La4MgOS6 (P63mc)

This crystal was built from La4MnOS6 (P63mc) by replacing Mn by Mg.

Method
The DFT code relaxed the cell in PBE, with the DFT code's soft PAW datasets, plane waves to 420 eV, Gaussian smearing of 0.02 eV. That geometry also served for the hybrid HSEsol. A copy was also relaxed with the machine-learned potential PET-OMat-S.

Computing times, on virtual CPUs of a shared Intel Xeon (Granite Rapids) server
Method | k-points | One run
PBE | 3×3×3 | 2.2 min on 2 CPUs
HSEsol | 2×2×2 | 7.9 min on 2 CPUs
PET-OMat-S | n/a | 1 s on 1 CPU
One run is the wall time to compute the 24-atom cell from scratch, at fixed geometry with those k-points, plus any analysis of its bands, orbitals and charges, which differs between methods.

The formation energy's elemental references include the S8 molecule.

Structure
data_La4MgOS6
_symmetry_space_group_name_H-M 'P63mc'
_symmetry_Int_Tables_number 186
_cell_length_a 9.552
_cell_length_b 9.552
_cell_length_c 6.841
_cell_angle_alpha 90
_cell_angle_beta 90
_cell_angle_gamma 120
loop_
_atom_site_label
_atom_site_fract_x
_atom_site_fract_y
_atom_site_fract_z
O1 0.6667 0.3333 0.0582
S1 0.5311 0.0623 0.4581
S2 0.1229 0.2459 0.2822
Mg1 0 0 0.0125
La1 0.3333 0.6667 0.2113
La2 0.3957 0.1979 0.1815

Mg has 6 S at 2.57 to 2.75 Å.

Stability
At 0 K, PBE finds no imaginary vibration at the zone centre, though PET-OMat-S finds a vibration that is very soft or unstable.

Properties
Property | Method and value
Band gap (eV) | PBE gives 2.72, HSEsol gives 3.77
Formation energy (eV/atom) | PBE gives −2.268
Volume per atom (Å³) | PBE gives 22.52, PET-OMat-S gives 22.48
Highest TO phonon at Γ (cm⁻¹) | PBE gives 361, PET-OMat-S gives 360

In PBE the gap is indirect; the valence edge is mainly S p; the conduction edge is mainly La f and La d.